Relaxed structures: Pt5Ni3Ge7Si

In Pt5Ni3Ge7Si, one Ge atom in 21 (site 7 of 7) was replaced by Al or As. All runs used one cell of 48 atoms, in which the atoms and the lattice relaxed.

Pt5Ni3Ge7Si (Pm), relaxed in r2SCAN:
{"group": "Pm", "cell": {"a": 8.208, "b": 3.61, "c": 8.213, "beta": 94.95}, "sites": [["Ge", "1a", 0.3105, 0, 0.8761], ["Ge", "1a", 0.8035, 0, 0.3977], ["Ge", "1a", 0.8758, 0, 0.7859], ["Ge", "1b", 0.1141, 0.5, 0.1984], ["Ge", "1b", 0.2046, 0.5, 0.6149], ["Ge", "1b", 0.6074, 0.5, 0.709], ["Ge", "1b", 0.6967, 0.5, 0.1031], ["Ni", "1a", 0.4064, 0, 0.5981], ["Ni", "1a", 0.596, 0, 0.8992], ["Ni", "1b", 0.905, 0.5, 0.5925], ["Pt", "1a", 0.1069, 0, 0.4081], ["Pt", "1a", 0.8983, 0, 0.0914], ["Pt", "1b", 0.0935, 0.5, 0.8955], ["Pt", "1b", 0.4024, 0.5, 0.1058], ["Pt", "1b", 0.5907, 0.5, 0.4114], ["Si", "1a", 0.3883, 0, 0.3128]]}

Pt5Ni3Ge7Si (Pm), relaxed in PBEsol:
{"group": "Pm", "cell": {"a": 8.158, "b": 3.602, "c": 8.162, "beta": 94.65}, "sites": [["Ge", "1a", 0.1239, 0, 0.6906], ["Ge", "1a", 0.2166, 0, 0.1244], ["Ge", "1a", 0.6026, 0, 0.1984], ["Ge", "1b", 0.2888, 0.5, 0.3938], ["Ge", "1b", 0.3851, 0.5, 0.7931], ["Ge", "1b", 0.8, 0.5, 0.8856], ["Ge", "1b", 0.8961, 0.5, 0.3014], ["Ni", "1a", 0.097, 0, 0.4037], ["Ni", "1a", 0.4019, 0, 0.5913], ["Ni", "1b", 0.4102, 0.5, 0.0946], ["Pt", "1a", 0.5895, 0, 0.894], ["Pt", "1a", 0.9088, 0, 0.0989], ["Pt", "1b", 0.1046, 0.5, 0.9087], ["Pt", "1b", 0.5888, 0.5, 0.4118], ["Pt", "1b", 0.8972, 0.5, 0.5973], ["Si", "1a", 0.6888, 0, 0.6123]]}

Pt5Ni3Ge7Si (Pm), relaxed in r2SCAN+rVV10:
{"group": "Pm", "cell": {"a": 8.18, "b": 3.596, "c": 8.181, "beta": 94.81}, "sites": [["Ge", "1a", 0.1245, 0, 0.6898], ["Ge", "1a", 0.2147, 0, 0.1247], ["Ge", "1a", 0.6027, 0, 0.1971], ["Ge", "1b", 0.2904, 0.5, 0.3922], ["Ge", "1b", 0.3847, 0.5, 0.7947], ["Ge", "1b", 0.8012, 0.5, 0.8855], ["Ge", "1b", 0.896, 0.5, 0.3028], ["Ni", "1a", 0.0994, 0, 0.404], ["Ni", "1a", 0.402, 0, 0.5929], ["Ni", "1b", 0.4083, 0.5, 0.0948], ["Pt", "1a", 0.5911, 0, 0.8937], ["Pt", "1a", 0.9085, 0, 0.1008], ["Pt", "1b", 0.1045, 0.5, 0.9073], ["Pt", "1b", 0.5887, 0.5, 0.41], ["Pt", "1b", 0.8956, 0.5, 0.5975], ["Si", "1a", 0.6879, 0, 0.6123]]}

Pt5Ni3Ge7Si (Pm), relaxed in HSE06:
{"group": "Pm", "cell": {"a": 8.181, "b": 3.591, "c": 8.196, "beta": 94.39}, "sites": [["Ge", "1a", 0.1247, 0, 0.689], ["Ge", "1a", 0.2144, 0, 0.1227], ["Ge", "1a", 0.6024, 0, 0.199], ["Ge", "1b", 0.2902, 0.5, 0.3945], ["Ge", "1b", 0.3857, 0.5, 0.7949], ["Ge", "1b", 0.8006, 0.5, 0.8842], ["Ge", "1b", 0.8943, 0.5, 0.3011], ["Ni", "1a", 0.0974, 0, 0.4038], ["Ni", "1a", 0.4044, 0, 0.5942], ["Ni", "1b", 0.4088, 0.5, 0.0941], ["Pt", "1a", 0.5913, 0, 0.896], ["Pt", "1a", 0.9081, 0, 0.099], ["Pt", "1b", 0.1033, 0.5, 0.9062], ["Pt", "1b", 0.5888, 0.5, 0.4119], ["Pt", "1b", 0.8967, 0.5, 0.5958], ["Si", "1a", 0.689, 0, 0.6135]]}

Pt5Ni3Ge7Si (Pm), relaxed in HISS:
{"group": "Pm", "cell": {"a": 8.145, "b": 3.568, "c": 8.165, "beta": 94.48}, "sites": [["Ge", "1a", 0.1259, 0, 0.6883], ["Ge", "1a", 0.2139, 0, 0.123], ["Ge", "1a", 0.602, 0, 0.1991], ["Ge", "1b", 0.2906, 0.5, 0.3949], ["Ge", "1b", 0.3852, 0.5, 0.7954], ["Ge", "1b", 0.8006, 0.5, 0.8831], ["Ge", "1b", 0.8941, 0.5, 0.301], ["Ni", "1a", 0.0979, 0, 0.4036], ["Ni", "1a", 0.405, 0, 0.5954], ["Ni", "1b", 0.4081, 0.5, 0.0937], ["Pt", "1a", 0.5919, 0, 0.8967], ["Pt", "1a", 0.9078, 0, 0.099], ["Pt", "1b", 0.1028, 0.5, 0.9054], ["Pt", "1b", 0.5888, 0.5, 0.4117], ["Pt", "1b", 0.8967, 0.5, 0.5954], ["Si", "1a", 0.6889, 0, 0.6144]]}

Al substituting for Ge (site 7 of 7) in Pt5Ni3Ge7Si (Pm), 1 in 21, relaxed in r2SCAN:
48
Lattice="-8.2026 0 0.1061 0.597 0 -8.1796 0 -10.8223 0" pbc="T T T"
Pt -0.313 -9.031 -7.422
Pt -0.319 -5.411 -7.403
Pt -0.313 -1.791 -7.422
Pt -4.308 0 -7.252
Ge -6.042 -9.023 -7.166
Pt -4.321 -7.208 -7.24
Ge -6.052 -5.411 -7.158
Pt -4.321 -3.614 -7.24
Ge -6.042 -1.799 -7.166
Ge -2.675 -9.016 -6.475
Ge -2.675 -1.806 -6.475
Ge -2.683 -5.411 -6.448
Ge -0.61 -7.22 -5.625
Ge -0.61 -3.602 -5.625
Ge -0.609 0 -5.64
Si -5.274 -7.214 -4.935
Si -5.274 -3.608 -4.935
Si -5.272 0 -4.933
Pt -6.988 -9.015 -4.802
Ni -2.94 -7.231 -4.801
Pt -6.988 -5.411 -4.789
Ni -2.94 -3.592 -4.801
Pt -6.988 -1.807 -4.802
Ni -2.947 0 -4.828
Pt -4.586 -9.017 -3.303
Ni -0.588 -7.209 -3.294
Pt -4.589 -5.411 -3.287
Ni -0.588 -3.613 -3.294
Pt -4.586 -1.806 -3.303
Ni -0.571 0 -3.302
Ge -2.159 -5.411 -3.185
Ge -2.151 -9.039 -3.125
Ge -2.151 -1.783 -3.125
Ge -7.18 -9.032 -2.389
Ge -7.175 -5.411 -2.382
Ge -7.18 -1.79 -2.389
Ge -4.841 -7.212 -1.549
Ge -4.841 -3.611 -1.549
Ge -4.757 0 -1.545
Ge -1.679 -7.216 -0.989
Ge -1.679 -3.606 -0.989
Al -1.675 0 -0.972
Ni -3.3 -8.974 -0.736
Pt -7.392 -7.221 -0.738
Ni -3.289 -5.411 -0.728
Pt -7.392 -3.601 -0.738
Ni -3.3 -1.848 -0.736
Pt -7.38 0 -0.731

Al substituting for Ge (site 7 of 7) in Pt5Ni3Ge7Si (Pm), 1 in 21, relaxed in PBEsol:
48
Lattice="-8.1474 0 0.083 0.5706 0 -8.1331 0 -10.8037 0" pbc="T T T"
Pt -0.329 -9.009 -7.396
Pt -0.337 -5.402 -7.383
Pt -0.329 -1.794 -7.396
Pt -4.292 -7.195 -7.22
Pt -4.292 -3.608 -7.22
Pt -4.275 0 -7.234
Ge -6.006 -9.007 -7.142
Ge -6.018 -5.402 -7.135
Ge -6.006 -1.796 -7.142
Ge -2.677 -9 -6.427
Ge -2.685 -5.402 -6.4
Ge -2.677 -1.804 -6.427
Ge -0.619 -7.206 -5.604
Ge -0.619 -3.598 -5.604
Ge -0.618 0 -5.62
Si -5.266 -7.201 -4.927
Si -5.266 -3.603 -4.927
Si -5.263 0 -4.927
Pt -6.975 -9.001 -4.792
Ni -2.935 -7.217 -4.764
Pt -6.978 -5.402 -4.781
Ni -2.935 -3.586 -4.764
Pt -6.975 -1.803 -4.792
Ni -2.941 0 -4.789
Pt -4.567 -9 -3.316
Ni -0.564 -7.198 -3.276
Pt -4.568 -5.402 -3.302
Ni -0.564 -3.606 -3.276
Pt -4.567 -1.803 -3.316
Ni -0.549 0 -3.284
Ge -2.134 -5.402 -3.181
Ge -2.128 -9.024 -3.128
Ge -2.128 -1.78 -3.128
Ge -7.137 -9.015 -2.38
Ge -7.13 -5.402 -2.374
Ge -7.137 -1.789 -2.38
Ge -4.812 -7.199 -1.569
Ge -4.812 -3.604 -1.569
Ge -4.744 0 -1.57
Ge -1.691 -7.205 -0.989
Ge -1.691 -3.599 -0.989
Al -1.686 0 -0.967
Ni -3.301 -8.965 -0.738
Pt -7.348 -7.207 -0.732
Ni -3.29 -5.402 -0.73
Pt -7.348 -3.597 -0.732
Ni -3.301 -1.839 -0.738
Pt -7.333 0 -0.725

Al substituting for Ge (site 7 of 7) in Pt5Ni3Ge7Si (Pm), 1 in 21, relaxed in r2SCAN+rVV10:
48
Lattice="-8.1698 0 0.0979 0.5868 0 -8.1514 0 -10.7863 0" pbc="T T T"
Pt -0.318 -9 -7.403
Pt -0.325 -5.393 -7.385
Pt -0.318 -1.787 -7.403
Pt -4.303 -7.184 -7.224
Pt -4.303 -3.603 -7.224
Pt -4.29 0 -7.236
Ge -6.021 -8.993 -7.145
Ge -6.031 -5.393 -7.138
Ge -6.021 -1.793 -7.145
Ge -2.669 -8.986 -6.449
Ge -2.677 -5.393 -6.422
Ge -2.669 -1.8 -6.449
Ge -0.616 -7.196 -5.609
Ge -0.616 -3.591 -5.609
Ge -0.615 0 -5.624
Si -5.263 -7.19 -4.927
Si -5.263 -3.596 -4.927
Si -5.261 0 -4.926
Pt -6.975 -8.985 -4.791
Ni -2.934 -7.207 -4.781
Pt -6.976 -5.393 -4.78
Ni -2.934 -3.58 -4.781
Pt -6.975 -1.801 -4.791
Ni -2.94 0 -4.808
Pt -4.572 -8.987 -3.301
Ni -0.578 -7.186 -3.283
Pt -4.574 -5.393 -3.286
Ni -0.578 -3.601 -3.283
Pt -4.572 -1.8 -3.301
Ni -0.562 0 -3.292
Ge -2.148 -5.393 -3.172
Ge -2.141 -9.009 -3.116
Ge -2.141 -1.777 -3.116
Ge -7.148 -9.002 -2.384
Ge -7.143 -5.393 -2.377
Ge -7.148 -1.785 -2.384
Ge -4.825 -7.188 -1.553
Ge -4.825 -3.599 -1.553
Ge -4.745 0 -1.55
Ge -1.678 -7.192 -0.991
Ge -1.678 -3.594 -0.991
Al -1.675 0 -0.973
Ni -3.293 -8.945 -0.735
Pt -7.363 -7.196 -0.736
Ni -3.282 -5.393 -0.727
Pt -7.363 -3.59 -0.736
Ni -3.293 -1.842 -0.735
Pt -7.35 0 -0.729

Al substituting for Ge (site 7 of 7) in Pt5Ni3Ge7Si (Pm), 1 in 21, relaxed in HSE06:
48
Lattice="-8.1747 0 0.0728 0.5619 0 -8.1681 0 -10.7699 0" pbc="T T T"
Pt -0.327 -8.982 -7.407
Pt -0.338 -5.385 -7.397
Pt -0.327 -1.787 -7.407
Pt -4.332 -7.17 -7.269
Pt -4.332 -3.6 -7.269
Pt -4.312 0 -7.286
Ge -6.04 -8.98 -7.17
Ge -6.056 -5.385 -7.162
Ge -6.04 -1.79 -7.17
Ge -2.696 -8.973 -6.478
Ge -2.696 -1.797 -6.478
Ge -2.703 -5.385 -6.447
Ge -0.635 -7.183 -5.617
Ge -0.635 -3.587 -5.617
Ge -0.634 0 -5.631
Si -5.287 -7.179 -4.964
Si -5.287 -3.591 -4.964
Si -5.285 0 -4.964
Pt -6.998 -8.971 -4.811
Ni -2.965 -7.194 -4.813
Pt -7.001 -5.385 -4.798
Ni -2.965 -3.576 -4.813
Pt -6.998 -1.798 -4.811
Ni -2.975 0 -4.838
Pt -4.587 -8.973 -3.335
Ni -0.574 -7.175 -3.292
Pt -4.584 -5.385 -3.322
Ni -0.574 -3.595 -3.292
Pt -4.587 -1.797 -3.335
Ni -0.561 0 -3.296
Ge -2.153 -8.994 -3.151
Ge -2.154 -5.385 -3.204
Ge -2.153 -1.776 -3.151
Ge -7.154 -8.988 -2.4
Ge -7.144 -5.385 -2.392
Ge -7.154 -1.782 -2.4
Ge -4.829 -7.176 -1.585
Ge -4.829 -3.594 -1.585
Ge -4.768 0 -1.586
Ge -1.683 -7.186 -0.981
Ge -1.683 -3.584 -0.981
Al -1.678 0 -0.959
Ni -3.304 -8.934 -0.744
Pt -7.369 -7.186 -0.748
Ni -3.292 -5.385 -0.734
Pt -7.369 -3.584 -0.748
Ni -3.304 -1.836 -0.744
Pt -7.353 0 -0.739

Al substituting for Ge (site 7 of 7) in Pt5Ni3Ge7Si (Pm), 1 in 21, relaxed in HISS:
48
Lattice="-8.1414 0 0.0738 0.5609 0 -8.1368 0 -10.7014 0" pbc="T T T"
Pt -0.32 -8.923 -7.372
Pt -0.333 -5.351 -7.365
Pt -0.32 -1.778 -7.372
Pt -4.295 0 -7.262
Pt -4.317 -7.124 -7.244
Pt -4.317 -3.578 -7.244
Ge -6.014 -8.924 -7.13
Ge -6.031 -5.351 -7.118
Ge -6.014 -1.778 -7.13
Ge -2.681 -8.916 -6.459
Ge -2.681 -1.785 -6.459
Ge -2.688 -5.351 -6.428
Ge -0.643 -7.136 -5.591
Ge -0.643 -3.566 -5.591
Ge -0.642 0 -5.606
Si -5.266 -7.133 -4.951
Si -5.266 -3.568 -4.951
Si -5.263 0 -4.949
Pt -6.973 -8.915 -4.786
Ni -2.957 -7.148 -4.803
Pt -6.978 -5.351 -4.772
Ni -2.957 -3.553 -4.803
Pt -6.973 -1.787 -4.786
Ni -2.967 0 -4.827
Pt -4.567 -8.915 -3.32
Ni -0.57 -7.127 -3.281
Pt -4.566 -5.351 -3.31
Ni -0.57 -3.575 -3.281
Pt -4.567 -1.786 -3.32
Ni -0.558 0 -3.285
Ge -2.148 -5.351 -3.192
Ge -2.145 -8.934 -3.144
Ge -2.145 -1.767 -3.144
Ge -7.121 -8.931 -2.387
Ge -7.107 -5.351 -2.377
Ge -7.121 -1.771 -2.387
Ge -4.806 -7.129 -1.578
Ge -4.806 -3.572 -1.578
Ge -4.747 0 -1.579
Ge -1.67 -7.141 -0.982
Ge -1.67 -3.56 -0.982
Al -1.669 0 -0.961
Ni -3.287 -8.875 -0.74
Pt -7.336 -7.14 -0.741
Ni -3.272 -5.351 -0.731
Pt -7.336 -3.562 -0.741
Ni -3.287 -1.827 -0.74
Pt -7.318 0 -0.732

As substituting for Ge (site 7 of 7) in Pt5Ni3Ge7Si (Pm), 1 in 21, relaxed in r2SCAN:
48
Lattice="-8.2161 0 0.1194 0.6112 0 -8.1877 0 -10.8528 0" pbc="T T T"
Pt -0.31 -9.041 -7.399
Pt -0.307 -5.426 -7.415
Pt -0.31 -1.811 -7.399
Ge -6.043 -9.039 -7.158
Pt -4.322 -7.229 -7.236
Ge -6.048 -5.426 -7.158
Pt -4.322 -3.623 -7.236
Ge -6.043 -1.814 -7.158
Pt -4.321 0 -7.236
Ge -2.683 -9.043 -6.462
Ge -2.675 -5.426 -6.473
Ge -2.683 -1.81 -6.462
Ge -0.588 -7.231 -5.633
Ge -0.588 -3.622 -5.633
Ge -0.593 0 -5.621
Si -5.269 -7.234 -4.921
Si -5.269 -3.619 -4.921
Si -5.27 0 -4.924
Pt -6.973 -9.046 -4.788
Ni -2.936 -7.228 -4.817
Pt -6.974 -5.426 -4.788
Ni -2.936 -3.625 -4.817
Pt -6.973 -1.807 -4.788
Ni -2.935 0 -4.804
Pt -4.584 -9.047 -3.268
Ni -0.578 -7.229 -3.296
Pt -4.585 -5.426 -3.273
Ni -0.578 -3.624 -3.296
Pt -4.584 -1.806 -3.268
Ni -0.608 0 -3.281
Ge -2.151 -9.018 -3.228
Ge -2.15 -5.426 -3.179
Ge -2.151 -1.835 -3.228
Ge -7.181 -9.036 -2.378
Ge -7.186 -5.426 -2.376
Ge -7.181 -1.817 -2.378
Ge -4.819 -7.236 -1.531
Ge -4.819 -3.617 -1.531
Ge -4.846 0 -1.529
Ge -1.684 -7.233 -0.996
Ge -1.684 -3.619 -0.996
As -1.691 0 -1.017
Ni -3.291 -9.036 -0.719
Pt -7.402 -7.233 -0.723
Ni -3.292 -5.426 -0.732
Pt -7.402 -3.62 -0.723
Ni -3.291 -1.817 -0.719
Pt -7.405 0 -0.731

As substituting for Ge (site 7 of 7) in Pt5Ni3Ge7Si (Pm), 1 in 21, relaxed in PBEsol:
48
Lattice="-8.1618 0 0.0945 0.5829 0 -8.1441 0 -10.8218 0" pbc="T T T"
Pt -0.328 -9.018 -7.385
Pt -0.326 -5.411 -7.396
Pt -0.328 -1.803 -7.385
Pt -4.295 -7.208 -7.22
Pt -4.295 -3.613 -7.22
Pt -4.294 0 -7.221
Ge -6.012 -9.014 -7.136
Ge -6.017 -5.411 -7.134
Ge -6.012 -1.808 -7.136
Ge -2.685 -9.017 -6.418
Ge -2.678 -5.411 -6.428
Ge -2.685 -1.804 -6.418
Ge -0.603 -7.212 -5.616
Ge -0.603 -3.61 -5.616
Ge -0.609 0 -5.605
Si -5.264 -7.214 -4.916
Si -5.264 -3.608 -4.916
Si -5.263 0 -4.919
Pt -6.97 -9.02 -4.781
Ni -2.934 -7.209 -4.782
Pt -6.968 -5.411 -4.78
Ni -2.934 -3.613 -4.782
Pt -6.97 -1.802 -4.781
Ni -2.933 0 -4.768
Pt -4.563 -9.022 -3.287
Ni -0.551 -7.207 -3.281
Pt -4.565 -5.411 -3.291
Ni -0.551 -3.615 -3.281
Pt -4.563 -1.8 -3.287
Ni -0.575 0 -3.269
Ge -2.124 -8.994 -3.22
Ge -2.127 -5.411 -3.18
Ge -2.124 -1.828 -3.22
Ge -7.134 -9.011 -2.37
Ge -7.138 -5.411 -2.368
Ge -7.134 -1.811 -2.37
Ge -4.796 -7.215 -1.554
Ge -4.796 -3.607 -1.554
Ge -4.817 0 -1.55
Ge -1.696 -7.213 -0.998
Ge -1.696 -3.609 -0.998
As -1.707 0 -1.021
Ni -3.294 -9.009 -0.719
Pt -7.359 -7.213 -0.718
Ni -3.294 -5.411 -0.734
Pt -7.359 -3.609 -0.718
Ni -3.294 -1.813 -0.719
Pt -7.368 0 -0.724

As substituting for Ge (site 7 of 7) in Pt5Ni3Ge7Si (Pm), 1 in 21, relaxed in r2SCAN+rVV10:
48
Lattice="-8.1831 0 0.1062 0.5959 0 -8.1624 0 -10.8067 0" pbc="T T T"
Pt -0.318 -9.003 -7.385
Pt -0.316 -5.403 -7.399
Pt -0.318 -1.804 -7.385
Pt -4.309 -7.199 -7.226
Pt -4.309 -3.608 -7.226
Pt -4.307 0 -7.226
Ge -6.026 -9.001 -7.142
Ge -6.031 -5.403 -7.142
Ge -6.026 -1.806 -7.142
Ge -2.672 -5.403 -6.451
Ge -2.68 -9.004 -6.44
Ge -2.68 -1.802 -6.44
Ge -0.6 -7.201 -5.62
Ge -0.6 -3.606 -5.62
Ge -0.605 0 -5.609
Si -5.262 -7.203 -4.92
Si -5.262 -3.603 -4.92
Si -5.262 0 -4.922
Pt -6.966 -9.008 -4.783
Ni -2.934 -7.198 -4.801
Pt -6.965 -5.403 -4.783
Ni -2.934 -3.609 -4.801
Pt -6.966 -1.799 -4.783
Ni -2.933 0 -4.788
Pt -4.571 -9.008 -3.271
Ni -0.568 -7.198 -3.288
Pt -4.572 -5.403 -3.276
Ni -0.568 -3.609 -3.288
Pt -4.571 -1.798 -3.271
Ni -0.596 0 -3.276
Ge -2.141 -8.98 -3.217
Ge -2.141 -5.403 -3.169
Ge -2.141 -1.827 -3.217
Ge -7.148 -8.998 -2.377
Ge -7.153 -5.403 -2.375
Ge -7.148 -1.809 -2.377
Ge -4.806 -7.205 -1.538
Ge -4.806 -3.601 -1.538
Ge -4.832 0 -1.536
Ge -1.684 -7.203 -1.001
Ge -1.684 -3.604 -1.001
As -1.692 0 -1.022
Ni -3.286 -8.998 -0.719
Pt -7.374 -7.203 -0.726
Ni -3.287 -5.403 -0.733
Pt -7.374 -3.604 -0.726
Ni -3.286 -1.808 -0.719
Pt -7.378 0 -0.732

As substituting for Ge (site 7 of 7) in Pt5Ni3Ge7Si (Pm), 1 in 21, relaxed in HSE06:
48
Lattice="-8.1857 0 0.0653 0.5551 0 -8.1827 0 -10.7766 0" pbc="T T T"
Pt -0.348 -8.982 -7.403
Pt -0.342 -5.388 -7.409
Pt -0.348 -1.794 -7.403
Pt -4.345 -7.181 -7.292
Pt -4.345 -3.596 -7.292
Pt -4.349 0 -7.286
Ge -6.062 -8.975 -7.18
Ge -6.063 -5.388 -7.184
Ge -6.062 -1.802 -7.18
Ge -2.721 -8.98 -6.471
Ge -2.715 -5.388 -6.484
Ge -2.721 -1.796 -6.471
Ge -0.634 -7.183 -5.632
Ge -0.634 -3.593 -5.632
Ge -0.639 0 -5.619
Si -5.299 -7.185 -4.972
Si -5.299 -3.592 -4.972
Si -5.301 0 -4.974
Pt -7.008 -8.982 -4.816
Ni -2.981 -7.181 -4.841
Pt -7 -5.388 -4.819
Ni -2.981 -3.596 -4.841
Pt -7.008 -1.795 -4.816
Ni -2.978 0 -4.825
Pt -4.588 -8.985 -3.321
Ge -2.155 -8.955 -3.251
Ni -0.569 -7.178 -3.297
Pt -4.591 -5.388 -3.325
Ni -0.569 -3.598 -3.297
Pt -4.588 -1.791 -3.321
Ge -2.155 -1.822 -3.251
Ni -0.595 0 -3.287
Ge -2.157 -5.388 -3.21
Ge -7.143 -8.973 -2.405
Ge -7.153 -5.388 -2.405
Ge -7.143 -1.804 -2.405
Ge -4.81 -7.187 -1.585
Ge -4.81 -3.59 -1.585
Ge -4.838 0 -1.58
Ge -1.688 -7.181 -0.995
Ge -1.688 -3.596 -0.995
As -1.69 0 -1.025
Pt -7.389 0 -0.756
Ni -3.29 -8.981 -0.731
Pt -7.378 -7.182 -0.749
Ni -3.296 -5.388 -0.745
Pt -7.378 -3.594 -0.749
Ni -3.29 -1.796 -0.731

As substituting for Ge (site 7 of 7) in Pt5Ni3Ge7Si (Pm), 1 in 21, relaxed in HISS:
48
Lattice="-8.1522 0 0.0618 0.5495 0 -8.1547 0 -10.7041 0" pbc="T T T"
Pt -0.347 -8.922 -7.371
Pt -0.34 -5.352 -7.377
Pt -0.347 -1.782 -7.371
Pt -4.332 -7.134 -7.276
Pt -4.332 -3.571 -7.276
Pt -4.337 0 -7.269
Ge -6.041 -5.352 -7.155
Ge -6.041 -8.914 -7.15
Ge -6.041 -1.79 -7.15
Ge -2.703 -5.352 -6.464
Ge -2.709 -8.919 -6.449
Ge -2.709 -1.785 -6.449
Ge -0.647 -7.135 -5.608
Ge -0.647 -3.569 -5.608
Ge -0.65 0 -5.594
Si -5.28 -7.137 -4.967
Si -5.28 -3.567 -4.967
Si -5.282 0 -4.968
Pt -6.984 -8.922 -4.799
Ni -2.978 -7.132 -4.832
Pt -6.978 -5.352 -4.803
Ni -2.978 -3.572 -4.832
Pt -6.984 -1.782 -4.799
Ni -2.974 0 -4.816
Pt -4.569 -8.924 -3.314
Ni -0.569 -7.13 -3.286
Pt -4.574 -5.352 -3.319
Ni -0.569 -3.574 -3.286
Pt -4.569 -1.78 -3.314
Ni -0.597 0 -3.275
Ge -2.148 -8.893 -3.244
Ge -2.152 -5.352 -3.196
Ge -2.148 -1.811 -3.244
Ge -7.107 -8.912 -2.399
Ge -7.12 -5.352 -2.4
Ge -7.107 -1.792 -2.399
Ge -4.786 -7.139 -1.584
Ge -4.786 -3.565 -1.584
Ge -4.818 0 -1.579
Ge -1.676 -7.132 -0.995
Ge -1.676 -3.572 -0.995
As -1.678 0 -1.025
Pt -7.356 0 -0.757
Ni -3.272 -8.922 -0.723
Pt -7.345 -7.134 -0.75
Ni -3.278 -5.352 -0.737
Pt -7.345 -3.57 -0.75
Ni -3.272 -1.782 -0.723
